Crystal record: Ti3V3Tl2C2 (P-4m2)

Ti3V3Tl2C2 was derived from Sc3V3Tl2C2 (P-4m2; itself made from Ti3AlC by substitution) by replacing Sc by Ti.

How was it computed?
The geometry is from PBE (VASP, 520 eV cutoff) under symmetry constraints. Values from the machine-learned potential PET-OMat-S follow a separate relaxation.

Computing times, on virtual CPUs of a shared server
Method | k-points | Work | Runs | Total CPU time
PBE (VASP) | 7×7×4 | 5 cells of 10 atoms, relaxed | 30 | 12 h
PET-OMat-S | n/a | 5 cells of 10 atoms, relaxed, some with phonons and elastic constants | 115 | 0.6 min
This crystal was computed as one of a series. A total includes any relaxation, mostly from another method's geometry, and further runs for band edges, spin states, other properties or references, whose cells and meshes can differ.

The formation energy's elemental references include diamond-cubic C. The density of states is a broadened average over interpolated bands, and can be 20% or more from the value at the Fermi level itself.

Where are the atoms?
{"space_group": "P-4m2 (No. 115)", "abc_angstrom": [4.178, 4.178, 8.297], "angles": [90, 90, 90], "sites": [["C", "2f", 0.5, 0.5, 0.2459], ["Ti", "2g", 0.5, 0, 0.2418], ["Ti", "1c", 0.5, 0.5, 0.5], ["V", "2g", 0, 0.5, 0.2414], ["V", "1b", 0.5, 0.5, 0], ["Tl", "1a", 0, 0, 0], ["Tl", "1d", 0, 0, 0.5]]}

What is known of its stability?
At 0 K, PET-OMat-S finds no imaginary vibration in a supercell of 40 atoms.

What does the calculation predict?
Property | PBE | PET-OMat-S
Formation energy (eV/atom) | −0.249 | −0.254
Volume per atom (Å³) | 14.48 | 14.51
Bulk modulus (GPa) | n/a | 150
Density of states at E_F (states/eV per atom) | 0.90 | n/a

It has no band gap in PBE, and the states at the Fermi level are mainly V d and Ti d.